VCu2Ga5 (I4/mmm)

VCu2Ga5 was derived from TiMn2Ga5 (I4/mmm) by replacing Mn by Cu, then replacing Ti by V.

How was it computed?
We optimised the atoms and lattice with plane-wave r2SCAN in VASP, keeping the symmetry. For comparison we relaxed it with the machine-learned potential MACE-MPA-0.

Computing times, on virtual CPUs of a shared Intel Xeon server
Method | k-points | One run
r2SCAN (VASP) | 10×10×10 | 3.1 min on 16 CPUs
MACE-MPA-0 | n/a | under 1 s on 1 CPU
One run is the wall time to compute the 8-atom cell from scratch, at fixed geometry with those k-points, plus any analysis of its bands, orbitals and charges, which differs between methods.

The density of states is a broadened average over interpolated bands, and can be 20% or more from the value at the Fermi level itself.

Where are the atoms?
The crystal is tetragonal (I4/mmm). Its primitive cell in POSCAR format:
VCu2Ga5
1.0
0 -3.7228 0
-3.7228 0 0
1.8614 -1.8614 -8.0668
V Cu Ga
1 2 5
Direct
0 0 0
0.2591 0.7409 0.4819
0.7409 0.2591 0.5181
0.5 0.5 0
0.6315 0.8685 0.737
0.3685 0.1315 0.263
0.1315 0.3685 0.737
0.8685 0.6315 0.263

What is known of its stability?
At 0 K, MACE-MPA-0 finds no imaginary vibration in a supercell of 32 atoms.

What does the calculation predict?
Property | Method and value
Formation energy (eV/atom) | r2SCAN gives −0.036, MACE-MPA-0 gives −0.056
Volume per atom (Å³) | r2SCAN gives 13.98, MACE-MPA-0 gives 14.56
Bulk modulus (GPa) | MACE-MPA-0 gives 88
Density of states at E_F (states/eV per atom) | r2SCAN gives 0.40

It has no band gap in r2SCAN.